Relaxed structures: Ti2Sn3O10

Shear strain was applied to Ti2Sn3O10 between [001] and [010]. The strain is the decrease of the right angle between them, in hundredths of a radian. Indices refer to the conventional cell of the ordered crystal (Cmmm). On the tetragonal axes of the simpler crystal in which Ti and Sn aren't told apart, [001] is of the type <001> and [010] is of the type <110>. Only the atoms relaxed in the strained cells.

Ti2Sn3O10 (Cmmm), +1.5% shear strain between [001] and [010], relaxed in PBE:
{"group": "C2/m", "cell": {"a": 6.733, "b": 6.723, "c": 15.657, "beta": 90.86}, "sites": [["O", "4h", 0, 0.2969, 0.5], ["O", "4i", 0.1855, 0, 0.4026], ["O", "4i", 0.1856, 0, 0.5989], ["O", "4i", 0.1901, 0, 0.7938], ["O", "4i", 0.1905, 0, 0.2071], ["O", "4i", 0.203, 0, 0.0005], ["O", "8j", 0.0002, 0.2966, 0.3022], ["O", "8j", 0.0009, 0.3096, 0.0964], ["Sn", "4i", 0.0001, 0.5, 0.799], ["Sn", "4i", 0.0001, 0, 0.1011], ["Sn", "4i", 0.0003, 0.5, 0.5995], ["Ti", "2b", 0, 0.5, 0], ["Ti", "2c", 0, 0, 0.5], ["Ti", "4i", 0.0008, 0, 0.6946]]}

Ti2Sn3O10 (Cmmm), +3% shear strain between [001] and [010], relaxed in PBE:
{"group": "C2/m", "cell": {"a": 6.734, "b": 6.723, "c": 15.658, "beta": 91.72}, "sites": [["O", "4h", 0, 0.2968, 0.5], ["O", "4i", 0.1855, 0, 0.4034], ["O", "4i", 0.1856, 0, 0.5996], ["O", "4i", 0.19, 0, 0.7942], ["O", "4i", 0.1908, 0, 0.2075], ["O", "4i", 0.2031, 0, 0.001], ["O", "8j", 0.0005, 0.2966, 0.3022], ["O", "8j", 0.0018, 0.3096, 0.0964], ["Sn", "4i", 0.0001, 0.5, 0.799], ["Sn", "4i", 0.0002, 0, 0.1011], ["Sn", "4i", 0.0007, 0.5, 0.5995], ["Ti", "2b", 0, 0.5, 0], ["Ti", "2c", 0, 0, 0.5], ["Ti", "4i", 0.0016, 0, 0.6946]]}

Ti2Sn3O10 (Cmmm), +4.5% shear strain between [001] and [010], relaxed in PBE:
{"group": "C2/m", "cell": {"a": 6.734, "b": 6.723, "c": 15.66, "beta": 92.58}, "sites": [["O", "4h", 0, 0.2968, 0.5], ["O", "4i", 0.1855, 0, 0.4042], ["O", "4i", 0.1858, 0, 0.6004], ["O", "4i", 0.1899, 0, 0.7946], ["O", "4i", 0.1911, 0, 0.2079], ["O", "4i", 0.2032, 0, 0.0014], ["O", "8j", 0.0007, 0.2966, 0.3022], ["O", "8j", 0.0027, 0.3096, 0.0964], ["Sn", "4i", 0.0002, 0.5, 0.799], ["Sn", "4i", 0.0003, 0, 0.1011], ["Sn", "4i", 0.0011, 0.5, 0.5995], ["Ti", "2b", 0, 0.5, 0], ["Ti", "2c", 0, 0, 0.5], ["Ti", "4i", 0.0025, 0, 0.6945]]}
